Relaxed structures: ScHfZr6

In ScHfZr6, one Zr atom in 18 (site 1 of 2) was replaced by Mo, Ta or W. All runs used one cell of 24 atoms, in which the atoms and the lattice relaxed.

ScHfZr6 (P-6m2), relaxed in HSE06:
{"group": "P-6m2", "cell": {"a": 6.512, "c": 5.111}, "sites": [["Hf", "1d", "1/3", "2/3", 0.5], ["Sc", "1a", 0, 0, 0], ["Zr", "3j", 0.0028, 0.5014, 0], ["Zr", "3k", 0.3353, 0.1677, 0.5]]}

ScHfZr6 (P-6m2), relaxed in HSE12:
{"group": "P-6m2", "cell": {"a": 6.523, "c": 5.109}, "sites": [["Hf", "1d", "1/3", "2/3", 0.5], ["Sc", "1a", 0, 0, 0], ["Zr", "3j", 0.0027, 0.5014, 0], ["Zr", "3k", 0.3352, 0.1676, 0.5]]}

Mo substituting for Zr (site 1 of 2) in ScHfZr6 (P-6m2), 1 in 18, relaxed in r2SCAN:
24
Lattice="6.443 0.0071 5.0914 -3.2153 5.5834 5.0914 -3.2302 -5.5949 5.0946" pbc="T T T"
Zr -0.052 -1.915 2.582
Sc -3.217 -5.564 5.121
Mo -1.659 -2.773 5.094
Zr 1.574 -2.811 5.113
Zr -3.175 -0.051 5.116
Sc -0.021 -0.028 5.066
Zr 3.211 -0.021 5.092
Zr -1.593 2.812 5.092
Zr 1.601 2.807 5.102
Zr -1.599 -4.594 7.605
Hf -3.193 -1.902 7.611
Zr -0.07 -1.895 7.597
Zr -1.588 0.949 7.644
Zr 1.627 0.899 7.64
Zr 4.797 0.956 7.638
Hf -0.031 3.744 7.638
Hf 3.263 -1.873 7.667
Zr -4.84 0.995 7.681
Zr 1.668 -2.814 10.163
Zr -3.225 0.029 10.166
Sc 0.027 -0.019 10.185
Zr 1.597 2.799 10.173
Zr 0.031 -1.864 12.73
Zr -1.619 0.895 12.726

Mo substituting for Zr (site 1 of 2) in ScHfZr6 (P-6m2), 1 in 18, relaxed in PBEsol:
24
Lattice="6.3322 0.006 5.0542 -3.1609 5.4869 5.0542 -3.1739 -5.4974 5.0575" pbc="T T T"
Zr -0.048 -1.872 2.558
Sc -0.024 -0.034 5.039
Sc -3.158 -5.461 5.074
Zr 1.535 -2.761 5.067
Mo -1.62 -2.731 5.056
Zr -3.12 -0.049 5.069
Zr 3.158 -0.019 5.054
Zr -1.567 2.76 5.056
Zr -0.055 -1.864 7.547
Zr -1.577 -4.522 7.554
Hf -3.139 -1.859 7.557
Hf 3.198 -1.845 7.61
Zr -1.57 0.925 7.588
Zr 1.597 0.894 7.581
Zr 4.719 0.936 7.582
Zr -4.749 0.967 7.62
Hf -0.023 3.674 7.582
Zr 1.64 -2.766 10.098
Zr -1.598 -2.739 10.117
Zr -3.177 0.039 10.1
Sc 0.025 -0.018 10.111
Zr 1.57 2.747 10.104
Zr 0.021 -1.836 12.64
Zr -1.59 0.891 12.633

Mo substituting for Zr (site 1 of 2) in ScHfZr6 (P-6m2), 1 in 18, relaxed in HSE06:
24
Lattice="6.4577 0.0134 5.074 -3.2173 5.5993 5.074 -3.2418 -5.615 5.0757" pbc="T T T"
Zr -0.058 -1.917 2.566
Sc -3.233 -5.588 5.097
Mo -1.621 -2.808 5.075
Zr 1.576 -2.81 5.094
Zr -3.185 -0.05 5.095
Sc -0.019 -0.022 5.053
Zr 3.222 -0.014 5.075
Zr -1.595 2.815 5.074
Zr 1.612 2.819 5.085
Zr -1.611 -4.607 7.584
Hf -3.196 -1.912 7.587
Zr -0.073 -1.899 7.577
Hf 3.273 -1.879 7.637
Zr 1.629 0.907 7.614
Zr -4.851 0.997 7.648
Zr -1.6 0.958 7.621
Zr 4.805 0.967 7.611
Hf -0.026 3.756 7.611
Zr 1.666 -2.82 10.129
Zr -3.238 0.023 10.13
Sc 0.023 -0.015 10.149
Zr 1.605 2.806 10.138
Zr 0.028 -1.868 12.685
Zr -1.632 0.903 12.677

Ta substituting for Zr (site 1 of 2) in ScHfZr6 (P-6m2), 1 in 18, relaxed in r2SCAN:
24
Lattice="6.4622 0.0082 5.1022 -3.224 5.6005 5.1022 -3.2377 -5.6079 5.1016" pbc="T T T"
Zr -0.042 -1.903 2.58
Sc -3.221 -5.587 5.119
Ta -1.639 -2.792 5.102
Zr 1.589 -2.802 5.117
Zr -3.198 -0.054 5.117
Sc -0.01 -0.024 5.084
Zr 3.227 -0.017 5.102
Zr -1.596 2.814 5.102
Zr 1.606 2.812 5.12
Zr -1.611 -4.62 7.624
Hf -3.207 -1.893 7.632
Zr -0.048 -1.891 7.625
Hf 3.26 -1.876 7.674
Zr 1.629 0.912 7.654
Zr -4.848 0.98 7.681
Zr -1.604 0.953 7.654
Zr 4.816 0.959 7.653
Hf -0.025 3.753 7.653
Zr 1.673 -2.803 10.189
Zr -3.24 0.018 10.189
Sc 0.012 -0.006 10.204
Zr 1.607 2.812 10.186
Zr 0.025 -1.866 12.754
Zr -1.627 0.914 12.754

Ta substituting for Zr (site 1 of 2) in ScHfZr6 (P-6m2), 1 in 18, relaxed in PBEsol:
24
Lattice="6.3546 0.0064 5.0575 -3.1717 5.5064 5.0575 -3.183 -5.5131 5.0578" pbc="T T T"
Zr -0.037 -1.867 2.556
Sc -0.011 -0.024 5.045
Sc -3.168 -5.492 5.071
Zr 1.557 -2.757 5.068
Ta -1.606 -2.748 5.058
Zr -3.146 -0.048 5.067
Zr 3.174 -0.013 5.057
Zr -1.573 2.764 5.058
Zr 1.583 2.762 5.07
Zr -1.585 -4.548 7.56
Hf -3.155 -1.856 7.567
Zr -0.04 -1.86 7.56
Hf 3.201 -1.846 7.606
Zr -1.583 0.932 7.586
Zr 1.601 0.903 7.586
Zr 4.739 0.939 7.586
Zr -4.764 0.958 7.613
Hf -0.018 3.686 7.586
Zr 1.64 -2.758 10.106
Zr -3.188 0.023 10.105
Sc 0.011 -0.006 10.115
Zr 1.583 2.761 10.103
Zr 0.018 -1.838 12.644
Zr -1.599 0.905 12.644

Ta substituting for Zr (site 1 of 2) in ScHfZr6 (P-6m2), 1 in 18, relaxed in HSE06:
24
Lattice="6.4794 0.009 5.0905 -3.2318 5.6158 5.0905 -3.2467 -5.6235 5.0896" pbc="T T T"
Zr -0.043 -1.905 2.571
Sc -3.232 -5.608 5.103
Ta -1.638 -2.803 5.09
Zr 1.595 -2.808 5.102
Zr -3.209 -0.05 5.103
Sc -0.006 -0.02 5.077
Zr 3.237 -0.012 5.091
Zr -1.603 2.819 5.09
Zr 1.615 2.818 5.109
Zr -1.618 -4.633 7.609
Hf -3.216 -1.896 7.616
Zr -0.047 -1.898 7.61
Zr 1.634 0.918 7.638
Zr -1.612 0.957 7.637
Zr 4.83 0.962 7.636
Hf -0.022 3.763 7.636
Hf 3.267 -1.881 7.654
Zr -4.858 0.982 7.661
Zr 1.672 -2.81 10.168
Zr -3.249 0.015 10.168
Sc 0.012 -0.006 10.18
Zr 1.615 2.818 10.162
Zr 0.023 -1.872 12.723
Zr -1.634 0.92 12.724

W substituting for Zr (site 1 of 2) in ScHfZr6 (P-6m2), 1 in 18, relaxed in r2SCAN:
24
Lattice="6.4384 0.0133 5.0909 -3.2077 5.5824 5.0909 -3.2314 -5.5969 5.0918" pbc="T T T"
Zr -0.064 -1.921 2.594
Sc -3.215 -5.57 5.125
W -1.646 -2.781 5.092
Zr 1.563 -2.807 5.119
Zr -3.161 -0.071 5.119
Sc -0.016 -0.029 5.058
Zr 3.209 -0.017 5.091
Zr -1.588 2.812 5.091
Zr 1.605 2.807 5.111
Zr -1.6 -4.581 7.589
Hf -3.188 -1.908 7.606
Zr -0.084 -1.889 7.587
Zr 1.626 0.894 7.64
Zr -1.582 0.958 7.641
Zr 4.782 0.969 7.636
Hf -0.038 3.752 7.636
Hf 3.265 -1.869 7.667
Zr -4.845 1.003 7.687
Zr 1.687 -2.811 10.155
Zr -3.226 0.035 10.155
Sc 0.028 -0.017 10.182
Zr 1.602 2.802 10.162
Zr 0.038 -1.857 12.725
Zr -1.622 0.89 12.723

W substituting for Zr (site 1 of 2) in ScHfZr6 (P-6m2), 1 in 18, relaxed in PBEsol:
24
Lattice="6.3303 0.0106 5.0536 -3.156 5.4875 5.0536 -3.1756 -5.5002 5.0552" pbc="T T T"
Zr -0.057 -1.876 2.567
Sc -0.02 -0.034 5.033
Sc -3.157 -5.466 5.076
Zr 1.526 -2.758 5.07
W -1.607 -2.74 5.055
Zr -3.111 -0.065 5.071
Zr 3.158 -0.016 5.053
Zr -1.564 2.76 5.055
Zr 1.581 2.758 5.066
Zr -1.58 -4.513 7.542
Zr -0.065 -1.861 7.538
Hf -3.135 -1.864 7.553
Hf 3.201 -1.843 7.61
Zr -1.567 0.933 7.585
Zr 1.597 0.89 7.58
Zr 4.708 0.947 7.581
Zr -4.753 0.974 7.625
Hf -0.027 3.681 7.581
Zr 1.655 -2.764 10.092
Zr -3.18 0.044 10.093
Sc 0.025 -0.016 10.108
Zr 1.575 2.749 10.095
Zr 0.026 -1.831 12.636
Zr -1.593 0.888 12.632

W substituting for Zr (site 1 of 2) in ScHfZr6 (P-6m2), 1 in 18, relaxed in HSE06:
24
Lattice="6.4566 0.0169 5.073 -3.2136 5.6 5.073 -3.2424 -5.6161 5.0723" pbc="T T T"
Zr -0.068 -1.922 2.58
Sc -0.01 -0.022 5.047
Sc -3.229 -5.596 5.098
W -1.632 -2.802 5.073
Zr 1.571 -2.81 5.096
Zr -3.173 -0.066 5.096
Zr 3.222 -0.011 5.073
Zr -1.593 2.816 5.073
Zr 1.616 2.817 5.092
Zr -1.612 -4.596 7.566
Hf -3.195 -1.913 7.582
Zr -0.085 -1.897 7.564
Hf 3.273 -1.875 7.636
Zr 1.631 0.903 7.613
Zr -1.593 0.966 7.617
Zr 4.797 0.975 7.609
Hf -0.032 3.763 7.609
Zr -4.855 1.006 7.654
Zr 1.685 -2.817 10.122
Zr -3.237 0.029 10.122
Sc 0.026 -0.014 10.146
Zr 1.612 2.809 10.127
Zr 0.034 -1.863 12.678
Zr -1.633 0.898 12.674

W substituting for Zr (site 1 of 2) in ScHfZr6 (P-6m2), 1 in 18, relaxed in HSE12:
24
Lattice="6.4631 0.0179 5.0744 -3.2161 5.6061 5.0744 -3.2459 -5.6221 5.073" pbc="T T T"
Zr -0.066 -1.924 2.577
Sc -0.013 -0.022 5.048
Sc -3.233 -5.599 5.099
W -1.635 -2.804 5.073
Zr 1.569 -2.809 5.1
Zr -3.18 -0.064 5.099
Zr 3.224 -0.009 5.075
Zr -1.595 2.819 5.073
Zr 1.615 2.822 5.097
Zr -1.612 -4.603 7.57
Hf -3.193 -1.919 7.583
Zr -0.082 -1.901 7.57
Hf 3.283 -1.879 7.639
Zr 1.635 0.9 7.615
Zr -1.59 0.969 7.62
Zr 4.805 0.976 7.611
Hf -0.032 3.768 7.611
Zr -4.856 1.006 7.651
Zr 1.683 -2.817 10.122
Zr -3.245 0.03 10.121
Sc 0.022 -0.011 10.148
Zr 1.611 2.815 10.126
Zr 0.039 -1.864 12.68
Zr -1.633 0.895 12.676
